Relaxed structures: SiGe

A uniaxial stress strained SiGe along [010]. Positive strain is tensile. Indices refer to the conventional cell of the ordered crystal (Cm). On the cubic axes of the simpler crystal in which Si and Ge aren't told apart, [010] is of the type <110>. The atoms and the rest of the lattice relaxed, so that the only stress is the imposed one.

SiGe (Cm), -0.8% uniaxial strain along [010], relaxed in PBE (GPAW):
{"group": "Cm", "cell": {"a": 13.175, "b": 3.934, "c": 9.726, "beta": 119.37}, "sites": [["Ge", "2a", 0.0024, 0, 0.0009], ["Ge", "2a", 0.1045, 0.5, 0.4088], ["Ge", "2a", 0.3957, 0, 0.8453], ["Ge", "2a", 0.4002, 0, 0.5926], ["Ge", "2a", 0.4976, 0.5, 0.2526], ["Si", "2a", 0.1037, 0.5, 0.6582], ["Si", "2a", 0.1979, 0, 0.8031], ["Si", "2a", 0.2021, 0, 0.0503], ["Si", "2a", 0.2962, 0.5, 0.1961], ["Si", "2a", 0.2996, 0.5, 0.4421]]}

SiGe (Cm), +0.8% uniaxial strain along [010], relaxed in PBE (GPAW):
{"group": "Cm", "cell": {"a": 13.154, "b": 3.998, "c": 9.704, "beta": 119.61}, "sites": [["Ge", "2a", 0.002, 0, 0.0002], ["Ge", "2a", 0.1041, 0.5, 0.4083], ["Ge", "2a", 0.3962, 0, 0.8459], ["Ge", "2a", 0.3998, 0, 0.5918], ["Ge", "2a", 0.4981, 0.5, 0.2533], ["Si", "2a", 0.1041, 0.5, 0.6589], ["Si", "2a", 0.1975, 0, 0.8026], ["Si", "2a", 0.2025, 0, 0.0509], ["Si", "2a", 0.2958, 0.5, 0.1955], ["Si", "2a", 0.3, 0.5, 0.4426]]}
